Crystal record: Cr4GeO8 (C2/m)

The starting structure is that of Ga4GeO8 (C2/m), with Ga replaced by Cr.

Method
VASP relaxed the atoms and the lattice in PBE+U, with PBE PAW potentials (O, Cr_pv, Ge_d), a 520 eV cutoff, Gaussian smearing of 0.05 eV, U = 3.7 eV on Cr d and 8×8×8 k-points along the computed cell's own vectors. r2SCAN was run once at that geometry, with no U, from the same starting spins. Its potential for Cr has the 3p shell in the core. The spins are collinear and spin–orbit coupling is left out, so no moment has an orbital part. An atom's moment is the part within a sphere round it, so the atoms' moments needn't add up to the cell's. In a test, such moments on V to Ni lay typically 0.2 to 0.4 μB from measured ordered moments. In a test, a search of spin orders like the one below ended with antiparallel spins for three in four known antiferromagnets, and with parallel ones for seven in eight ferromagnets.

Computing times, on virtual CPUs of a shared Intel Xeon server
Method | k-points | Work | Runs | Total CPU time
PBE+U (VASP) | 8×8×8 | 1 cell of 13 atoms, relaxed | 9 | 12 h
r2SCAN (VASP) | 8×8×8 | 1 cell of 13 atoms, fixed geometry | 1 | 77 min
A total includes any relaxation, mostly from another method's geometry, and further runs for band edges, spin states, other properties or references, whose cells and meshes can differ.

The PBE+U formation energy is against the pure elements, each relaxed by the same method but with no U on Cr. It includes the fitted corrections of Wang et al. (2021) that the Materials Project uses: −0.687 eV for each O and −1.999 eV for each Cr. In a test on known compounds, such values lay typically 0.05 eV per atom from measured enthalpies, and over 0.18 in one case of ten. It doesn't show whether the crystal is stable against other compounds.

Structure
The crystal is monoclinic (C2/m). Its 13-atom cell in fractional coordinates:
a, b, c = 3.014, 6.656, 7.941 Å; α, β, γ = 84.64°, 100.94°, 103.09°
O 0.8853 0.4552 0.3155
O 0.1147 0.5448 0.6845
O 0.4476 0.8194 0.0757
O 0.5524 0.1806 0.9243
O 0.6448 0.8397 0.4499
O 0.8364 0.8852 0.7875
O 0.1636 0.1148 0.2125
O 0.3552 0.1603 0.5501
Cr 0.4566 0.6353 0.2778
Cr 0.5434 0.3647 0.7222
Cr 0.7601 0.1509 0.3693
Cr 0.2399 0.8491 0.6307
Ge 0 0 0

Spin moments in μB, in the same order of atoms:
PBE+U: −0.06 −0.06 −0.01 −0.01 −0.07 −0.02 −0.02 −0.07 2.95 2.95 2.98 2.98 0.03
r2SCAN: −0.06 −0.06 −0.01 −0.01 −0.05 0.01 0.01 −0.05 2.93 2.93 2.92 2.92 0.05

Results
Property | Method and value
Net spin moment of the 13-atom cell | PBE+U gives 12.00 μB, r2SCAN gives 11.99 μB
Formation energy | PBE+U gives −2.077 eV/atom
Volume | PBE+U gives 11.70 Å³ per atom

In PBE+U the state given has parallel spins, and a gap at the computed k-points. Its spins started with sizes of 4 μB on Cr. The crystal was first relaxed from a start with parallel spins, and two other patterns of signs were then tried at that geometry. The first state is the one given. The nearest other had antiparallel spins that cancel, and lay 33 meV per atom of Cr above it. An order that wasn't tried may lie lower. The relaxation kept the symmetry of the atoms and their starting spins. Any distortions of under 0.02 Å were then averaged out.